Computed properties of SnHfTe3 (R3m)

SnHfTe3 was derived from PbHfTe3 (R3m; itself made from Bi2Te3 by substitution) by replacing Pb by Sn.

VASP relaxed the cell in rev-vdW-DF2, with PBE PAW potentials (Sn_d, Te, Hf_pv), a 500 eV cutoff, Gaussian smearing of 0.1 eV.

Computing times, on virtual CPUs of a shared server
Method | k-points | One run
rev-vdW-DF2 (VASP) | 10×10×10 | 2.6 min on 8 CPUs
SCAN (VASP) | 10×10×10 | 4.9 min on 8 CPUs
One run is the wall time to compute the 5-atom cell from scratch, at fixed geometry with those k-points, plus any analysis of its bands, orbitals and charges, which differs between methods.

The density of states is a broadened average over interpolated bands, and can be 20% or more from the value at the Fermi level itself.

The crystal is trigonal (R3m). Its primitive cell in extended XYZ format, in Å:
5
Lattice="-2.0255 0 3.5083 -4.0511 0 0 2.0255 -11.033 -1.1694" pbc="T T T"
Te 0 -7.173 0
Te -4.051 -10.628 2.339
Te -4.051 -4.075 2.339
Hf -2.026 -8.88 1.169
Sn -2.026 -2.343 1.169

Property | rev-vdW-DF2
Formation energy (eV/atom) | −0.564
Volume per atom (Å³) | 31.36
Density of states at E_F (states/eV per atom) | 0.25

It has no band gap in rev-vdW-DF2, and the states at the Fermi level are mainly Hf d and Te p. Local-orbital LDA in the program SIESTA disagrees on the volume per atom, giving 29.02 Å³.